Relaxed structures: TlGaTe2

Films of TlGaTe2 with (100) faces were cut to different thicknesses. Each has the bulk's composition, and bare surfaces. The in-plane lattice was held at the bulk's, and all atoms relaxed.

The (100) surface of TlGaTe2 (I4/mcm), 4.2 Å film, relaxed in r2SCAN (VASP):
8
Lattice="8.5898 0 0 0 6.8847 0 0 0 15.8955" pbc="T T F"
Te 1.468 0 6.552
Te 7.122 3.442 6.552
Ga 0 1.721 7.948
Tl 4.295 1.721 7.948
Ga 0 5.164 7.948
Tl 4.295 5.164 7.948
Te 7.122 0 9.344
Te 1.468 3.442 9.344

The (100) surface of TlGaTe2 (I4/mcm), 4.2 Å film, relaxed in PBEsol (GPAW):
8
Lattice="8.3306 0 0 0 6.7557 0 0 0 15.8955" pbc="T T F"
Te 1.458 0 6.517
Te 6.873 3.378 6.517
Ga 0 1.689 7.948
Tl 4.165 1.689 7.948
Ga 0 5.067 7.948
Tl 4.165 5.067 7.948
Te 6.873 0 9.378
Te 1.458 3.378 9.378

The (100) surface of TlGaTe2 (I4/mcm), 8.4 Å film, relaxed in r2SCAN (VASP):
16
Lattice="8.5898 0 0 0 6.8847 0 0 0 20.0707" pbc="T T F"
Te 1.441 0 6.437
Te 7.149 3.442 6.437
Ga 0 1.721 7.793
Ga 0 5.164 7.793
Tl 4.295 1.721 8.117
Tl 4.295 5.164 8.117
Te 7.174 0 9.303
Te 1.415 3.442 9.303
Te 2.879 0 10.768
Te 5.71 3.442 10.768
Tl 0 1.721 11.954
Tl 0 5.164 11.954
Ga 4.295 1.721 12.278
Ga 4.295 5.164 12.278
Te 5.736 0 13.634
Te 2.854 3.442 13.634

The (100) surface of TlGaTe2 (I4/mcm), 8.4 Å film, relaxed in PBEsol (GPAW):
16
Lattice="8.3306 0 0 0 6.7557 0 0 0 20.0707" pbc="T T F"
Te 1.438 0 6.51
Te 6.892 3.378 6.51
Ga 0 1.689 7.904
Ga 0 5.067 7.904
Tl 4.165 1.689 8.089
Tl 4.165 5.067 8.089
Te 6.894 0 9.421
Te 1.437 3.378 9.421
Te 2.728 0 10.649
Te 5.602 3.378 10.649
Tl 0 1.689 11.982
Tl 0 5.067 11.982
Ga 4.165 1.689 12.166
Ga 4.165 5.067 12.166
Te 5.603 0 13.56
Te 2.727 3.378 13.56

The (100) surface of TlGaTe2 (I4/mcm), 12.5 Å film, relaxed in r2SCAN (VASP):
24
Lattice="8.5898 0 0 0 6.8847 0 0 0 24.2459" pbc="T T F"
Te 1.43 0 6.416
Te 7.16 3.442 6.416
Ga 0 1.721 7.791
Ga 0 5.164 7.791
Tl 4.295 1.721 8.001
Tl 4.295 5.164 8.001
Te 7.156 0 9.274
Te 1.434 3.442 9.274
Te 2.867 0 10.685
Te 5.723 3.442 10.685
Tl 0 1.721 12.123
Ga 4.295 1.721 12.123
Tl 0 5.164 12.123
Ga 4.295 5.164 12.123
Te 5.723 0 13.561
Te 2.867 3.442 13.561
Te 1.434 0 14.972
Te 7.156 3.442 14.972
Tl 4.295 1.721 16.245
Tl 4.295 5.164 16.245
Ga 0 1.721 16.455
Ga 0 5.164 16.455
Te 7.16 0 17.83
Te 1.43 3.442 17.83

The (100) surface of TlGaTe2 (I4/mcm), 12.5 Å film, relaxed in PBEsol (GPAW):
24
Lattice="8.3306 0 0 0 6.7557 0 0 0 24.2459" pbc="T T F"
Te 1.429 0 6.54
Te 6.902 3.378 6.54
Ga 0 1.689 7.944
Ga 0 5.067 7.944
Tl 4.165 1.689 8.075
Tl 4.165 5.067 8.075
Te 6.873 0 9.434
Te 1.458 3.378 9.434
Te 2.725 0 10.656
Te 5.606 3.378 10.656
Tl 0 1.689 12.123
Ga 4.165 1.689 12.123
Tl 0 5.067 12.123
Ga 4.165 5.067 12.123
Te 5.606 0 13.59
Te 2.725 3.378 13.59
Te 1.458 0 14.812
Te 6.873 3.378 14.812
Tl 4.165 1.689 16.171
Tl 4.165 5.067 16.171
Ga 0 1.689 16.302
Ga 0 5.067 16.302
Te 6.902 0 17.706
Te 1.429 3.378 17.706
